Ti2MoAlC2 (P63mc)

The starting structure is that of Ti3AlC2 (P6_3/mmc), with 1/3 of the Ti replaced by Mo in one ordered arrangement.

How was it computed?
We optimised the atoms and lattice with plane-wave r2SCAN in VASP, keeping the symmetry. For comparison we relaxed it with PBE (VASP) and the machine-learned potential PET-OMat-S.

Computing times, on virtual CPUs of a shared server
Method | k-points | One run
r2SCAN (VASP) | 13×13×2 | not given
r2SCAN (GPAW) | 13×13×2 | 4.1 min on 8 CPUs
PBE (VASP) | 13×13×2 | not given
PET-OMat-S | n/a | under 1 s on 1 CPU
One run is the wall time to compute the 12-atom cell from scratch, at fixed geometry with those k-points, plus any analysis of its bands, orbitals and charges, which differs between methods.

The density of states is a broadened average over interpolated bands, and can be 20% or more from the value at the Fermi level itself. The formation energy's elemental references include diamond-cubic C. The k-mesh alone can make changes of about 3% in the density of states, so its trend here is hardly resolved.

Where are the atoms?
The crystal is hexagonal, P63mc (No. 186), with a = 3.043 Å, c = 18.527 Å. Its sites are C 2b (1/3, 2/3, 0.4315), 2b (1/3, 2/3, 0.0698); Al 2a (0, 0, 0.2517); Ti 2b (2/3, 1/3, 0.1294), 2a (0, 0, 0.4985); Mo 2b (2/3, 1/3, 0.3690).

What does the calculation predict?
Property | r2SCAN | PBE | PET-OMat-S
Formation energy (eV/atom) | −0.752 | −0.678 | −0.667
Volume per atom (Å³) | 12.38 | 12.47 | 12.48
Bulk modulus (GPa) | n/a | n/a | 178
Density of states within 0.4 eV of E_F (states/eV per atom) | 0.34 | 0.36 | n/a

It has no band gap in r2SCAN, and the states at the Fermi level are mainly Ti d and Mo d.

What is known of its stability?
At 0 K, PET-OMat-S finds no imaginary vibration in a supercell of 48 atoms.